Relaxed structures: RuB2

Biaxial strain was applied to RuB2 in the (001) plane. Positive strain is tensile. The atoms and the rest of the lattice relaxed, so that the only stress is the imposed one.

RuB2 (Pmmn), relaxed in r2SCAN+rVV10 (VASP):
{"group": "Pmmn", "origin": 2, "cell": {"a": 2.867, "b": 4.64, "c": 4.034}, "sites": [["B", "4e", 0.25, 0.0537, 0.6374], ["Ru", "2a", 0.25, 0.25, 0.1526]]}

RuB2 (Pmmn), +0.8% biaxial strain in the (001) plane, relaxed in r2SCAN (our DFT code):
{"group": "Pmmn", "origin": 2, "cell": {"a": 2.894, "b": 4.678, "c": 4.024}, "sites": [["B", "4e", 0.25, 0.0529, 0.6375], ["Ru", "2a", 0.25, 0.25, 0.1533]]}

RuB2 (Pmmn), +0.8% biaxial strain in the (001) plane, relaxed in PBEsol (our DFT code):
{"group": "Pmmn", "origin": 2, "cell": {"a": 2.875, "b": 4.661, "c": 4.009}, "sites": [["B", "4e", 0.25, 0.0527, 0.6375], ["Ru", "2a", 0.25, 0.25, 0.1513]]}

RuB2 (Pmmn), +0.8% biaxial strain in the (001) plane, relaxed in r2SCAN+rVV10 (VASP):
{"group": "Pmmn", "origin": 2, "cell": {"a": 2.89, "b": 4.677, "c": 4.022}, "sites": [["B", "4e", 0.25, 0.053, 0.6375], ["Ru", "2a", 0.25, 0.25, 0.1528]]}

RuB2 (Pmmn), +1.6% biaxial strain in the (001) plane, relaxed in r2SCAN (our DFT code):
{"group": "Pmmn", "origin": 2, "cell": {"a": 2.917, "b": 4.715, "c": 4.011}, "sites": [["B", "4e", 0.25, 0.0521, 0.6375], ["Ru", "2a", 0.25, 0.25, 0.1534]]}

RuB2 (Pmmn), +1.6% biaxial strain in the (001) plane, relaxed in PBEsol (our DFT code):
{"group": "Pmmn", "origin": 2, "cell": {"a": 2.898, "b": 4.698, "c": 3.996}, "sites": [["B", "4e", 0.25, 0.052, 0.6375], ["Ru", "2a", 0.25, 0.25, 0.1514]]}

RuB2 (Pmmn), +1.6% biaxial strain in the (001) plane, relaxed in r2SCAN+rVV10 (VASP):
{"group": "Pmmn", "origin": 2, "cell": {"a": 2.913, "b": 4.714, "c": 4.009}, "sites": [["B", "4e", 0.25, 0.0522, 0.6376], ["Ru", "2a", 0.25, 0.25, 0.1529]]}

RuB2 (Pmmn), +2.4% biaxial strain in the (001) plane, relaxed in r2SCAN (our DFT code):
{"group": "Pmmn", "origin": 2, "cell": {"a": 2.94, "b": 4.752, "c": 3.999}, "sites": [["B", "4e", 0.25, 0.0512, 0.6376], ["Ru", "2a", 0.25, 0.25, 0.1536]]}

RuB2 (Pmmn), +2.4% biaxial strain in the (001) plane, relaxed in PBEsol (our DFT code):
{"group": "Pmmn", "origin": 2, "cell": {"a": 2.921, "b": 4.735, "c": 3.984}, "sites": [["B", "4e", 0.25, 0.0511, 0.6377], ["Ru", "2a", 0.25, 0.25, 0.1517]]}

RuB2 (Pmmn), +2.4% biaxial strain in the (001) plane, relaxed in r2SCAN+rVV10 (VASP):
{"group": "Pmmn", "origin": 2, "cell": {"a": 2.936, "b": 4.751, "c": 3.996}, "sites": [["B", "4e", 0.25, 0.0513, 0.6377], ["Ru", "2a", 0.25, 0.25, 0.153]]}

RuB2 (Pmmn), +2.4% biaxial strain in the (001) plane, other dimensions held, relaxed in r2SCAN (our DFT code):
{"group": "Pmmn", "origin": 2, "cell": {"a": 2.94, "b": 4.752, "c": 4.037}, "sites": [["B", "4e", 0.25, 0.052, 0.6377], ["Ru", "2a", 0.25, 0.25, 0.155]]}

RuB2 (Pmmn), +2.4% biaxial strain in the (001) plane, other dimensions held, relaxed in PBEsol (our DFT code):
{"group": "Pmmn", "origin": 2, "cell": {"a": 2.921, "b": 4.735, "c": 4.022}, "sites": [["B", "4e", 0.25, 0.0518, 0.6378], ["Ru", "2a", 0.25, 0.25, 0.153]]}

RuB2 (Pmmn), +2.4% biaxial strain in the (001) plane, other dimensions held, relaxed in r2SCAN+rVV10 (VASP):
{"group": "Pmmn", "origin": 2, "cell": {"a": 2.936, "b": 4.751, "c": 4.034}, "sites": [["B", "4e", 0.25, 0.0521, 0.6378], ["Ru", "2a", 0.25, 0.25, 0.1544]]}
